Relaxed structures: InGa2N3

Biaxial strain was applied to InGa2N3 in the (0001) plane. Positive strain is tensile. Indices refer to the conventional cell of the ordered crystal (P63mc). The atoms and the rest of the lattice relaxed, so that the only stress is the imposed one.

InGa2N3 (P63mc), -0.5% biaxial strain in the (0001) plane, relaxed in PBE (VASP):
{"group": "P6_3mc", "cell": {"a": 3.319, "c": 16.445}, "sites": [["Ga", "2b", "1/3", "2/3", 0.3293], ["Ga", "2b", "1/3", "2/3", 0.6719], ["In", "2b", "1/3", "2/3", 0.0006], ["N", "2b", "1/3", "2/3", 0.1341], ["N", "2b", "1/3", "2/3", 0.4475], ["N", "2b", "1/3", "2/3", 0.7916]]}

InGa2N3 (P63mc), -1% biaxial strain in the (0001) plane, relaxed in PBE (VASP):
{"group": "P6_3mc", "cell": {"a": 3.302, "c": 16.488}, "sites": [["Ga", "2b", "1/3", "2/3", 0.3295], ["Ga", "2b", "1/3", "2/3", 0.6721], ["In", "2b", "1/3", "2/3", 0.0009], ["N", "2b", "1/3", "2/3", 0.1339], ["N", "2b", "1/3", "2/3", 0.4472], ["N", "2b", "1/3", "2/3", 0.7914]]}

InGa2N3 (P63mc), -1.5% biaxial strain in the (0001) plane, relaxed in PBE (VASP):
{"group": "P6_3mc", "cell": {"a": 3.286, "c": 16.529}, "sites": [["Ga", "2b", "1/3", "2/3", 0.3296], ["Ga", "2b", "1/3", "2/3", 0.6723], ["In", "2b", "1/3", "2/3", 0.0012], ["N", "2b", "1/3", "2/3", 0.1338], ["N", "2b", "1/3", "2/3", 0.4469], ["N", "2b", "1/3", "2/3", 0.7912]]}

InGa2N3 (P63mc), -1.5% biaxial strain in the (0001) plane, other dimensions held, relaxed in PBE (VASP):
{"group": "P6_3mc", "cell": {"a": 3.286, "c": 16.401}, "sites": [["Ga", "2b", "1/3", "2/3", 0.3294], ["Ga", "2b", "1/3", "2/3", 0.6721], ["In", "2b", "1/3", "2/3", 0.0011], ["N", "2b", "1/3", "2/3", 0.134], ["N", "2b", "1/3", "2/3", 0.4471], ["N", "2b", "1/3", "2/3", 0.7914]]}
